Relaxed structures: Ta3W3C2N4

One point defect at a time was put into Ta3W3C2N4: C vacancy (next to 6 W); N vacancy (site 1 of 4); Ta vacancy (site 1 of 3). The perfect cell has 48 atoms. Its lattice was held, and the atoms relaxed.

A neutral C vacancy (next to 6 W) in Ta3W3C2N4 (P3m1), 48-atom cell, relaxed in r2SCAN:
{"group": "P3m1", "cell": {"a": 5.843, "c": 17.145}, "sites": [["C", "1b", "1/3", "2/3", 0.4944], ["C", "3d", 0.3296, 0.1648, 0.0007], ["C", "3d", 0.3334, 0.1667, 0.4943], ["N", "1b", "1/3", "2/3", 0.1627], ["N", "1b", "1/3", "2/3", 0.3331], ["N", "1b", "1/3", "2/3", 0.6693], ["N", "1b", "1/3", "2/3", 0.8392], ["N", "3d", 0.3306, 0.1653, 0.8367], ["N", "3d", 0.3307, 0.1654, 0.1654], ["N", "3d", 0.3339, 0.167, 0.6693], ["N", "3d", 0.334, 0.167, 0.3331], ["Ta", "1a", 0, 0, 0.2487], ["Ta", "1a", 0, 0, 0.5829], ["Ta", "1a", 0, 0, 0.752], ["Ta", "3d", 0, 0.5, 0.583], ["Ta", "3d", 0.0001, 0.5, 0.2482], ["Ta", "3d", 0.0002, 0.5001, 0.7525], ["W", "1a", 0, 0, 0.0815], ["W", "1a", 0, 0, 0.4162], ["W", "1a", 0, 0, 0.919], ["W", "3d", 0.0009, 0.5005, 0.9205], ["W", "3d", 0.001, 0.5005, 0.0804], ["W", "3d", 0.5, 0, 0.416]]}

A neutral C vacancy (next to 6 W) in Ta3W3C2N4 (P3m1), 48-atom cell, relaxed in PBEsol:
{"group": "P3m1", "cell": {"a": 5.819, "c": 17.066}, "sites": [["C", "1b", "1/3", "2/3", 0.4948], ["C", "3d", 0.3299, 0.1649, 0.0007], ["C", "3d", 0.3334, 0.1667, 0.4948], ["N", "1b", "1/3", "2/3", 0.1626], ["N", "1b", "1/3", "2/3", 0.3332], ["N", "1b", "1/3", "2/3", 0.6691], ["N", "1b", "1/3", "2/3", 0.839], ["N", "3d", 0.3314, 0.1657, 0.8368], ["N", "3d", 0.3315, 0.1657, 0.1651], ["N", "3d", 0.334, 0.167, 0.6692], ["N", "3d", 0.3341, 0.167, 0.3331], ["Ta", "1a", 0, 0, 0.2488], ["Ta", "1a", 0, 0, 0.5829], ["Ta", "1a", 0, 0, 0.752], ["Ta", "3d", 0, 0.5, 0.2483], ["Ta", "3d", 0, 0.5, 0.583], ["Ta", "3d", 0.0002, 0.5001, 0.7525], ["W", "1a", 0, 0, 0.0819], ["W", "1a", 0, 0, 0.416], ["W", "1a", 0, 0, 0.9188], ["W", "3d", 0, 0.5, 0.4159], ["W", "3d", 0.0011, 0.5006, 0.0809], ["W", "3d", 0.0012, 0.5006, 0.92]]}

A neutral N vacancy (site 1 of 4) in Ta3W3C2N4 (P3m1), 48-atom cell, relaxed in r2SCAN:
{"group": "P3m1", "cell": {"a": 5.843, "c": 17.145}, "sites": [["C", "1b", "1/3", "2/3", 0.4941], ["C", "1b", "1/3", "2/3", 0.9991], ["C", "3d", 0.3327, 0.1664, 0.0018], ["C", "3d", 0.3335, 0.1667, 0.4942], ["N", "1b", "1/3", "2/3", 0.165], ["N", "1b", "1/3", "2/3", 0.3329], ["N", "1b", "1/3", "2/3", 0.6677], ["N", "3d", 0.3328, 0.1664, 0.6688], ["N", "3d", 0.3333, 0.1666, 0.3328], ["N", "3d", 0.3333, 0.1667, 0.838], ["N", "3d", 0.3343, 0.1672, 0.1645], ["Ta", "1a", 0, 0, 0.249], ["Ta", "1a", 0, 0, 0.5826], ["Ta", "1a", 0, 0, 0.7522], ["Ta", "3d", 0.0004, 0.5002, 0.5828], ["Ta", "3d", 0.0026, 0.5013, 0.752], ["Ta", "3d", 0.5, 0.0001, 0.2489], ["W", "1a", 0, 0, 0.0821], ["W", "1a", 0, 0, 0.4162], ["W", "1a", 0, 0, 0.9193], ["W", "3d", 0.0001, 0.5, 0.4162], ["W", "3d", 0.0008, 0.5004, 0.0816], ["W", "3d", 0.5011, 0.0021, 0.9191]]}

A neutral N vacancy (site 1 of 4) in Ta3W3C2N4 (P3m1), 48-atom cell, relaxed in PBEsol:
{"group": "P3m1", "cell": {"a": 5.819, "c": 17.066}, "sites": [["C", "1b", "1/3", "2/3", 0.4945], ["C", "1b", "1/3", "2/3", 0.999], ["C", "3d", 0.3331, 0.1665, 0.0016], ["C", "3d", 0.3335, 0.1668, 0.4946], ["N", "1b", "1/3", "2/3", 0.165], ["N", "1b", "1/3", "2/3", 0.333], ["N", "1b", "1/3", "2/3", 0.668], ["N", "3d", 0.3329, 0.1665, 0.6686], ["N", "3d", 0.3331, 0.1666, 0.8378], ["N", "3d", 0.3332, 0.1666, 0.3329], ["N", "3d", 0.3344, 0.1672, 0.1646], ["Ta", "1a", 0, 0, 0.249], ["Ta", "1a", 0, 0, 0.5827], ["Ta", "1a", 0, 0, 0.7521], ["Ta", "3d", 0.0003, 0.5001, 0.5829], ["Ta", "3d", 0.0023, 0.5011, 0.7519], ["Ta", "3d", 0.5, 0.0001, 0.249], ["W", "1a", 0, 0, 0.0824], ["W", "1a", 0, 0, 0.416], ["W", "1a", 0, 0, 0.9191], ["W", "3d", 0.0001, 0.5, 0.416], ["W", "3d", 0.0008, 0.5004, 0.0819], ["W", "3d", 0.501, 0.0019, 0.9189]]}

A neutral Ta vacancy (site 1 of 3) in Ta3W3C2N4 (P3m1), 48-atom cell, relaxed in r2SCAN:
{"group": "P3m1", "cell": {"a": 5.843, "c": 17.145}, "sites": [["C", "1b", "1/3", "2/3", 0.0001], ["C", "1b", "1/3", "2/3", 0.4946], ["C", "3d", 0.3313, 0.1657, 0.4959], ["C", "3d", 0.3317, 0.1659, 0.9995], ["N", "1b", "1/3", "2/3", 0.1638], ["N", "1b", "1/3", "2/3", 0.3328], ["N", "1b", "1/3", "2/3", 0.6709], ["N", "1b", "1/3", "2/3", 0.8341], ["N", "3d", 0.3328, 0.1664, 0.3332], ["N", "3d", 0.333, 0.1665, 0.1634], ["N", "3d", 0.343, 0.1715, 0.8399], ["N", "3d", 0.3469, 0.1734, 0.668], ["Ta", "1a", 0, 0, 0.2491], ["Ta", "1a", 0, 0, 0.5913], ["Ta", "3d", 0.0001, 0.5, 0.2491], ["Ta", "3d", 0.5013, 0.0027, 0.584], ["Ta", "3d", 0.5045, 0.009, 0.7506], ["W", "1a", 0, 0, 0.0804], ["W", "1a", 0, 0, 0.4182], ["W", "1a", 0, 0, 0.913], ["W", "3d", 0, 0.5, 0.4174], ["W", "3d", 0.5002, 0.0005, 0.081], ["W", "3d", 0.5021, 0.0041, 0.9179]]}

A neutral Ta vacancy (site 1 of 3) in Ta3W3C2N4 (P3m1), 48-atom cell, relaxed in PBEsol:
{"group": "P3m1", "cell": {"a": 5.819, "c": 17.066}, "sites": [["C", "1b", "1/3", "2/3", 0.0001], ["C", "1b", "1/3", "2/3", 0.495], ["C", "3d", 0.3312, 0.1656, 0.4963], ["C", "3d", 0.3316, 0.1658, 0.9995], ["N", "1b", "1/3", "2/3", 0.1639], ["N", "1b", "1/3", "2/3", 0.333], ["N", "1b", "1/3", "2/3", 0.6707], ["N", "1b", "1/3", "2/3", 0.834], ["N", "3d", 0.3328, 0.1664, 0.3333], ["N", "3d", 0.3331, 0.1665, 0.1635], ["N", "3d", 0.3427, 0.1714, 0.8395], ["N", "3d", 0.3471, 0.1735, 0.6678], ["Ta", "1a", 0, 0, 0.2491], ["Ta", "1a", 0, 0, 0.5912], ["Ta", "3d", 0, 0.5, 0.249], ["Ta", "3d", 0.5013, 0.0026, 0.5841], ["Ta", "3d", 0.5043, 0.0085, 0.7507], ["W", "1a", 0, 0, 0.0806], ["W", "1a", 0, 0, 0.4179], ["W", "1a", 0, 0, 0.9128], ["W", "3d", 0, 0.5, 0.4172], ["W", "3d", 0.5002, 0.0004, 0.0812], ["W", "3d", 0.502, 0.0039, 0.9178]]}
